Relaxed structures: Na2ScSbS4

In Na2ScSbS4, a fraction x of the Na atoms was replaced by Li. Every composition used one cell of 8 atoms with 2 of these sites, and the atoms and the lattice relaxed.

Na2ScSbS4 (P2/m), relaxed in LDA (Quantum ESPRESSO):
{"group": "P2/m", "cell": {"a": 6.654, "b": 3.785, "c": 6.8, "beta": 108.54}, "sites": [["Na", "1a", 0, 0, 0], ["Na", "1e", 0.5, 0.5, 0], ["S", "2m", 0.2287, 0, 0.7199], ["S", "2n", 0.2422, 0.5, 0.2715], ["Sb", "1g", 0.5, 0, 0.5], ["Sc", "1f", 0, 0.5, 0.5]]}

Na2ScSbS4 (P2/m), relaxed in TM (VASP):
{"group": "P2/m", "cell": {"a": 6.72, "b": 3.821, "c": 6.871, "beta": 108.2}, "sites": [["Na", "1a", 0, 0, 0], ["Na", "1e", 0.5, 0.5, 0], ["S", "2m", 0.2304, 0, 0.7213], ["S", "2n", 0.2454, 0.5, 0.271], ["Sb", "1g", 0.5, 0, 0.5], ["Sc", "1f", 0, 0.5, 0.5]]}

Na2ScSbS4 (P2/m), relaxed in HSE06 (VASP):
{"group": "P2/m", "cell": {"a": 6.743, "b": 3.846, "c": 6.979, "beta": 108.43}, "sites": [["Na", "1a", 0, 0, 0], ["Na", "1e", 0.5, 0.5, 0], ["S", "2m", 0.2292, 0, 0.7167], ["S", "2n", 0.2456, 0.5, 0.2763], ["Sb", "1g", 0.5, 0, 0.5], ["Sc", "1f", 0, 0.5, 0.5]]}

Na2ScSbS4 (P2/m), relaxed in BLYP (SIESTA):
{"group": "P2/m", "cell": {"a": 6.931, "b": 3.959, "c": 7.165, "beta": 108.57}, "sites": [["Na", "1a", 0, 0, 0], ["Na", "1e", 0.5, 0.5, 0], ["S", "2m", 0.2246, 0, 0.7165], ["S", "2n", 0.2391, 0.5, 0.2743], ["Sb", "1g", 0.5, 0, 0.5], ["Sc", "1f", 0, 0.5, 0.5]]}

NaLiScSbS4 (P2/m), relaxed in LDA (Quantum ESPRESSO):
{"group": "P2/m", "cell": {"a": 6.541, "b": 3.744, "c": 6.602, "beta": 109.23}, "sites": [["Li", "1a", 0, 0, 0], ["Na", "1f", 0, 0.5, 0.5], ["S", "2m", 0.2692, 0, 0.7717], ["S", "2n", 0.2551, 0.5, 0.2323], ["Sb", "1g", 0.5, 0, 0.5], ["Sc", "1e", 0.5, 0.5, 0]]}

NaLiScSbS4 (P2/m), relaxed in r2SCAN (GPAW):
{"group": "P2/m", "cell": {"a": 6.713, "b": 3.816, "c": 6.721, "beta": 109.09}, "sites": [["Li", "1a", 0, 0, 0], ["Na", "1e", 0.5, 0.5, 0], ["S", "2m", 0.229, 0, 0.7275], ["S", "2n", 0.2359, 0.5, 0.2602], ["Sb", "1g", 0.5, 0, 0.5], ["Sc", "1f", 0, 0.5, 0.5]]}

NaLiScSbS4 (P2/m), relaxed in TM (VASP):
{"group": "P2/m", "cell": {"a": 6.635, "b": 3.784, "c": 6.668, "beta": 109.05}, "sites": [["Li", "1a", 0, 0, 0], ["Na", "1f", 0, 0.5, 0.5], ["S", "2m", 0.2685, 0, 0.7695], ["S", "2n", 0.2558, 0.5, 0.2353], ["Sb", "1g", 0.5, 0, 0.5], ["Sc", "1e", 0.5, 0.5, 0]]}

NaLiScSbS4 (P2/m), relaxed in BLYP (SIESTA):
{"group": "P2/m", "cell": {"a": 6.878, "b": 3.913, "c": 6.916, "beta": 109.21}, "sites": [["Li", "1a", 0, 0, 0], ["Na", "1e", 0.5, 0.5, 0], ["S", "2m", 0.2248, 0, 0.7259], ["S", "2n", 0.2305, 0.5, 0.2595], ["Sb", "1g", 0.5, 0, 0.5], ["Sc", "1f", 0, 0.5, 0.5]]}

Li2ScSbS4 (P2/m), relaxed in r2SCAN (GPAW):
{"group": "P2/m", "cell": {"a": 6.522, "b": 3.782, "c": 6.643, "beta": 109.78}, "sites": [["Li", "1a", 0, 0, 0], ["Li", "1f", 0, 0.5, 0.5], ["S", "2m", 0.2601, 0, 0.762], ["S", "2n", 0.2514, 0.5, 0.2358], ["Sb", "1g", 0.5, 0, 0.5], ["Sc", "1e", 0.5, 0.5, 0]]}

Li2ScSbS4 (P2/m), relaxed in TM (VASP):
{"group": "P2/m", "cell": {"a": 6.416, "b": 3.744, "c": 6.586, "beta": 109.82}, "sites": [["Li", "1a", 0, 0, 0], ["Li", "1f", 0, 0.5, 0.5], ["S", "2m", 0.2545, 0, 0.7593], ["S", "2n", 0.2456, 0.5, 0.2354], ["Sb", "1g", 0.5, 0, 0.5], ["Sc", "1e", 0.5, 0.5, 0]]}

Li2ScSbS4 (P2/m), relaxed in HSE06 (VASP):
{"group": "P2/m", "cell": {"a": 6.496, "b": 3.766, "c": 6.615, "beta": 109.87}, "sites": [["Li", "1a", 0, 0, 0], ["Li", "1f", 0, 0.5, 0.5], ["S", "2m", 0.2593, 0, 0.761], ["S", "2n", 0.251, 0.5, 0.236], ["Sb", "1g", 0.5, 0, 0.5], ["Sc", "1e", 0.5, 0.5, 0]]}

Li2ScSbS4 (P2/m), relaxed in BLYP (SIESTA):
{"group": "P2/m", "cell": {"a": 6.715, "b": 3.874, "c": 6.806, "beta": 110.1}, "sites": [["Li", "1a", 0, 0, 0], ["Li", "1f", 0, 0.5, 0.5], ["S", "2m", 0.2612, 0, 0.7651], ["S", "2n", 0.2508, 0.5, 0.2292], ["Sb", "1g", 0.5, 0, 0.5], ["Sc", "1e", 0.5, 0.5, 0]]}
